Crystal record: LaRu2Ga3 (P6/mmm)

This crystal was derived from CaRu2Ga3 (P6/mmm) by replacing Ca by La.

How was it computed?
We optimised the atoms and lattice with plane-wave r2SCAN in our DFT code, keeping the symmetry. For comparison we relaxed it with the hybrid HSE06 (our DFT code).

Computing times, on virtual CPUs of a shared AMD EPYC server
Method | k-points | One run
r2SCAN (our DFT code) | 8×8×9 | 41 s on 1 CPU
MS2 (VASP) | 8×8×9 | not given
OFR2 (VASP) | 8×8×9 | not given
HSE06 (our DFT code) | 7×7×7 | 44 s on 4 CPUs
PBEsol+DMFT (w2dynamics) | 12×10×10 | not given
One run is the wall time to compute the 6-atom cell from scratch, at fixed geometry with those k-points, plus any analysis of its bands, orbitals and charges, which differs between methods. DMFT's k-points and times are for primitive cells, which can have fewer atoms, and one run covers its bands and all the iterations of its loop.

The plasma energy is the unscreened one, from the bands' slopes on the Fermi surface, which was sampled on a fine grid of its own, and not on the k-mesh. It is not the plasmon's energy, which is shifted by transitions between bands. Among metals that have been measured, Drude fits to optical data mostly come within 10% of such values for simple and noble metals. They are up to about 40% lower for transition metals and their compounds, and lower still for strongly correlated ones. The mean over directions is a root mean square, and can be far from the value in any one direction: here the values in the basal plane and along c differ by a factor of up to 1.7. The resistivity is only the part that phonons cause in a perfect, ordered crystal, by the Boltzmann equation with harmonic phonons and no thermal expansion. In tests, half of 74 compounds measured 1.1 to 2 times r2SCAN's value, or 1.2 to 2.1 times PBEsol's, in part from their defects. A quarter measured more, carbides often several times as much, and a few about a third less than was computed. The mean over directions is the inverse of the mean conductivity, and is near a polycrystal's value. HSE06 tends to make a metal's bands too wide and its moments too large, so a GGA is often nearer to measurement.

Where are the atoms?
The crystal is hexagonal (P6/mmm). Its primitive cell in POSCAR format:
LaRu2Ga3
1.0
5.5273 0 0
-2.7636 4.7868 0
0 0 4.0549
La Ga Ru
1 3 2
Direct
0 0 0
0.5 0 0.5
0.5 0.5 0.5
0 0.5 0.5
0.3333 0.6667 0
0.6667 0.3333 0

What does the calculation predict?
Formation energy (eV/atom): r2SCAN gives −0.461, HSE06 gives −0.522
Volume per atom (Å³): r2SCAN gives 17.88, HSE06 gives 17.89
Resistivity from phonons at 300 K (mean over directions), in μΩ cm: r2SCAN gives 52.0
Drude plasma energy (mean over directions), in eV: r2SCAN gives 3.80

It has no band gap in r2SCAN. It has none in HSE06 either. Dynamical mean-field theory (PBEsol+DMFT in w2dynamics; U = 4.7 eV and J = 0.62 eV on Ru d; no 4f states) describes the paramagnet at 600 K. Such results depend on U and J. The paramagnet is a Fermi liquid. It has a mass enhancement of 1.2 and no large unscreened d moment.

What is known of its stability?
At 0 K, r2SCAN finds no imaginary vibration in a supercell of 72 atoms.